AgAu3Hg4Se4 (P-1)

AgAu3Hg4Se4 was derived from AuHgS (C2/m) by replacing 25% of the Au by Ag in an ordered pattern, then replacing S by Se.

How was it computed?
VASP relaxed the cell in PBEsol, with PBE PAW potentials (Se, Ag, Au, Hg), a 450 eV cutoff, Gaussian smearing of 0.02 eV. That geometry also served for the hybrid HSE06 (VASP). A copy was also relaxed with the machine-learned potential PET-MAD-S 1.6.

Computing times, on virtual CPUs of a shared Intel Xeon server
Method | k-points | One run
PBEsol (VASP) | 4×4×4 | 3.2 min on 2 CPUs
r2SCAN (VASP) | 4×4×4 | 2.7 min on 6 CPUs
r2SCANh (VASP) | 3×3×2 | 4.5 min on 16 CPUs
HSE06 (VASP) | 3×3×2 | 5.1 min on 16 CPUs
PET-MAD-S 1.6 | n/a | under 1 s on 1 CPU
One run is the wall time to compute the 12-atom cell from scratch, at fixed geometry with those k-points, plus any analysis of its bands, orbitals and charges, which differs between methods.

Spin-orbit coupling is left out of the properties listed below, though the crystal holds Hg.

Where are the atoms?
The crystal is triclinic (P-1). Its primitive cell in extended XYZ format, in Å:
12
Lattice="-0.2402 0.2687 -6.2435 2.7652 -7.0033 0.1482 -7.0025 -0.0696 -0.0687" pbc="T T T"
Se -2.846 -6.471 -1.746
Se -4.397 -2.82 -4.942
Se -0.128 -3.969 -1.222
Se -1.583 -0.348 -4.418
Ag 2.014 -5.185 -1.45
Au 0.511 -1.549 -4.646
Au 0.631 -1.684 -1.524
Au 1.894 -5.051 -4.571
Hg -2.243 -5.541 -5.662
Hg -3.529 -2.154 -2.608
Hg -0.972 -4.631 -3.549
Hg -2.211 -1.283 -0.508

What does the calculation predict?
Method | Band gap (eV) | Formation energy (eV/atom) | Volume per atom (Å³)
PBEsol | 0.24 | −0.051 | 25.59
HSE06 | 0.92 | n/a | n/a
PET-MAD-S 1.6 | n/a | −0.152 | 26.89

The PBEsol gap is so narrow that the bands may be crossed or inverted.

What is known of its stability?
At 0 K, PET-MAD-S 1.6 finds almost no stiffness against one strain.